Relaxed structures: Ti4SbN2S

One point defect at a time was put into Ti4SbN2S: N vacancy; Sb vacancy; C interstitial. The perfect cell has 32 atoms. Its lattice was held, and the atoms relaxed.

Ti4SbN2S (P-6m2), relaxed in r2SCAN+SOC:
{"group": "P-6m2", "cell": {"a": 3.225, "c": 11.818}, "sites": [["N", "2i", "2/3", "1/3", 0.2683], ["S", "1d", "1/3", "2/3", 0.5], ["Sb", "1a", 0, 0, 0], ["Ti", "2g", 0, 0, 0.3559], ["Ti", "2h", "1/3", "2/3", 0.183]]}

A neutral N vacancy in Ti4SbN2S (P-6m2), 32-atom cell, relaxed in r2SCAN:
{"group": "P3m1", "cell": {"a": 6.451, "c": 11.815}, "sites": [["N", "1b", "1/3", "2/3", 0.731], ["N", "3d", 0.3332, 0.1666, 0.7313], ["N", "3d", 0.3334, 0.1667, 0.2686], ["S", "1c", "2/3", "1/3", 0.4991], ["S", "3d", 0.1671, 0.3342, 0.4997], ["Sb", "1a", 0, 0, 0.0015], ["Sb", "3d", 0.0003, 0.5001, 0.9992], ["Ti", "1a", 0, 0, 0.3574], ["Ti", "1a", 0, 0, 0.6454], ["Ti", "1c", "2/3", "1/3", 0.1827], ["Ti", "1c", "2/3", "1/3", 0.8154], ["Ti", "3d", 0.0006, 0.5003, 0.6433], ["Ti", "3d", 0.1613, 0.3226, 0.1804], ["Ti", "3d", 0.1672, 0.3343, 0.8173], ["Ti", "3d", 0.5031, 0.0062, 0.3598]]}

A neutral N vacancy in Ti4SbN2S (P-6m2), 32-atom cell, relaxed in PBEsol:
{"group": "P3m1", "cell": {"a": 6.36, "c": 11.823}, "sites": [["N", "1a", 0, 0, 0.7307], ["N", "3d", 0.0002, 0.5001, 0.7311], ["N", "3d", 0.0006, 0.5003, 0.2689], ["S", "1b", "1/3", "2/3", 0.4995], ["S", "3d", 0.3323, 0.1662, 0.4996], ["Sb", "1c", "2/3", "1/3", 0.0016], ["Sb", "3d", 0.1663, 0.3327, 0.9992], ["Ti", "1b", "1/3", "2/3", 0.1836], ["Ti", "1b", "1/3", "2/3", 0.8156], ["Ti", "1c", "2/3", "1/3", 0.3588], ["Ti", "1c", "2/3", "1/3", 0.6436], ["Ti", "3d", 0.1665, 0.3329, 0.6419], ["Ti", "3d", 0.1709, 0.3417, 0.3618], ["Ti", "3d", 0.3328, 0.1664, 0.8166], ["Ti", "3d", 0.3442, 0.1721, 0.1803]]}

A neutral N vacancy in Ti4SbN2S (P-6m2), 32-atom cell, relaxed in r2SCAN+SOC:
{"group": "P3m1", "cell": {"a": 6.45, "c": 11.818}, "sites": [["N", "1a", 0, 0, 0.7311], ["N", "3d", 0.0001, 0.5001, 0.2686], ["N", "3d", 0.5001, 0.0001, 0.7314], ["S", "1b", "1/3", "2/3", 0.4991], ["S", "3d", 0.3325, 0.1662, 0.4997], ["Sb", "1c", "2/3", "1/3", 0.0016], ["Sb", "3d", 0.1665, 0.3331, 0.9992], ["Ti", "1b", "1/3", "2/3", 0.1826], ["Ti", "1b", "1/3", "2/3", 0.8155], ["Ti", "1c", "2/3", "1/3", 0.3573], ["Ti", "1c", "2/3", "1/3", 0.6454], ["Ti", "3d", 0.1664, 0.3328, 0.6433], ["Ti", "3d", 0.1698, 0.3395, 0.3598], ["Ti", "3d", 0.3324, 0.1662, 0.8173], ["Ti", "3d", 0.3438, 0.1719, 0.1803]]}

A neutral Sb vacancy in Ti4SbN2S (P-6m2), 32-atom cell, relaxed in r2SCAN:
{"group": "P-6m2", "cell": {"a": 6.451, "c": 11.815}, "sites": [["N", "2h", "1/3", "2/3", 0.2672], ["N", "6n", 0.3327, 0.1664, 0.2684], ["S", "1f", "2/3", "1/3", 0.5], ["S", "3k", 0.166, 0.332, 0.5], ["Sb", "3j", 0.5006, 0.0011, 0], ["Ti", "2g", 0, 0, 0.3547], ["Ti", "2i", "2/3", "1/3", 0.1855], ["Ti", "6n", 0.0015, 0.5008, 0.3575], ["Ti", "6n", 0.1684, 0.3367, 0.1842]]}

A neutral Sb vacancy in Ti4SbN2S (P-6m2), 32-atom cell, relaxed in PBEsol:
{"group": "P-6m2", "cell": {"a": 6.36, "c": 11.823}, "sites": [["N", "2g", 0, 0, 0.2674], ["N", "6n", 0.5005, 0.0011, 0.2686], ["S", "1d", "1/3", "2/3", 0.5], ["S", "3k", 0.3345, 0.1672, 0.5], ["Sb", "3j", 0.167, 0.334, 0], ["Ti", "2h", "1/3", "2/3", 0.1854], ["Ti", "2i", "2/3", "1/3", 0.357], ["Ti", "6n", 0.1661, 0.3322, 0.3592], ["Ti", "6n", 0.3305, 0.1653, 0.1844]]}

A neutral Sb vacancy in Ti4SbN2S (P-6m2), 32-atom cell, relaxed in r2SCAN+SOC:
{"group": "P-6m2", "cell": {"a": 6.45, "c": 11.818}, "sites": [["N", "2h", "1/3", "2/3", 0.2671], ["N", "6n", 0.3327, 0.1664, 0.2684], ["S", "1f", "2/3", "1/3", 0.5], ["S", "3k", 0.166, 0.3321, 0.5], ["Sb", "3j", 0.5005, 0.0011, 0], ["Ti", "2g", 0, 0, 0.3547], ["Ti", "2i", "2/3", "1/3", 0.1854], ["Ti", "6n", 0.0015, 0.5008, 0.3575], ["Ti", "6n", 0.1683, 0.3366, 0.1842]]}

A neutral C interstitial in Ti4SbN2S (P-6m2), 32-atom cell, relaxed in r2SCAN:
{"group": "P3m1", "cell": {"a": 6.451, "c": 11.815}, "sites": [["C", "1a", 0, 0, 0.0819], ["N", "1a", 0, 0, 0.2921], ["N", "1a", 0, 0, 0.732], ["N", "3d", 0.5006, 0.0013, 0.7287], ["N", "3d", 0.5017, 0.0034, 0.27], ["S", "1b", "1/3", "2/3", 0.5012], ["S", "3d", 0.3354, 0.1677, 0.5011], ["Sb", "1c", "2/3", "1/3", 0.9988], ["Sb", "3d", 0.1749, 0.3497, 0.9968], ["Ti", "1b", "1/3", "2/3", 0.1853], ["Ti", "1b", "1/3", "2/3", 0.8038], ["Ti", "1c", "2/3", "1/3", 0.3584], ["Ti", "1c", "2/3", "1/3", 0.6428], ["Ti", "3d", 0.1645, 0.329, 0.6418], ["Ti", "3d", 0.1694, 0.3389, 0.3598], ["Ti", "3d", 0.3157, 0.1578, 0.1863], ["Ti", "3d", 0.3341, 0.167, 0.8134]]}

A neutral C interstitial in Ti4SbN2S (P-6m2), 32-atom cell, relaxed in PBEsol:
{"group": "P3m1", "cell": {"a": 6.36, "c": 11.823}, "sites": [["C", "1a", 0, 0, 0.0852], ["N", "1a", 0, 0, 0.2911], ["N", "1a", 0, 0, 0.7317], ["N", "3d", 0.5007, 0.0013, 0.728], ["N", "3d", 0.5008, 0.0016, 0.27], ["S", "1b", "1/3", "2/3", 0.5017], ["S", "3d", 0.3352, 0.1676, 0.5009], ["Sb", "1c", "2/3", "1/3", 0.9987], ["Sb", "3d", 0.1743, 0.3485, 0.9962], ["Ti", "1b", "1/3", "2/3", 0.1851], ["Ti", "1b", "1/3", "2/3", 0.8038], ["Ti", "1c", "2/3", "1/3", 0.3597], ["Ti", "1c", "2/3", "1/3", 0.641], ["Ti", "3d", 0.1645, 0.329, 0.6403], ["Ti", "3d", 0.1697, 0.3394, 0.3613], ["Ti", "3d", 0.3184, 0.1592, 0.1874], ["Ti", "3d", 0.3343, 0.1672, 0.8133]]}

A neutral C interstitial in Ti4SbN2S (P-6m2), 32-atom cell, relaxed in r2SCAN+SOC:
{"group": "P3m1", "cell": {"a": 6.45, "c": 11.818}, "sites": [["C", "1a", 0, 0, 0.0821], ["N", "1a", 0, 0, 0.2921], ["N", "1a", 0, 0, 0.7319], ["N", "3d", 0.5007, 0.0014, 0.7287], ["N", "3d", 0.5017, 0.0034, 0.27], ["S", "1b", "1/3", "2/3", 0.5012], ["S", "3d", 0.3353, 0.1677, 0.5011], ["Sb", "1c", "2/3", "1/3", 0.9986], ["Sb", "3d", 0.1748, 0.3497, 0.9968], ["Ti", "1b", "1/3", "2/3", 0.1854], ["Ti", "1b", "1/3", "2/3", 0.8038], ["Ti", "1c", "2/3", "1/3", 0.3584], ["Ti", "1c", "2/3", "1/3", 0.6428], ["Ti", "3d", 0.1646, 0.3291, 0.6418], ["Ti", "3d", 0.1695, 0.339, 0.3598], ["Ti", "3d", 0.3158, 0.1579, 0.1863], ["Ti", "3d", 0.3341, 0.1671, 0.8134]]}
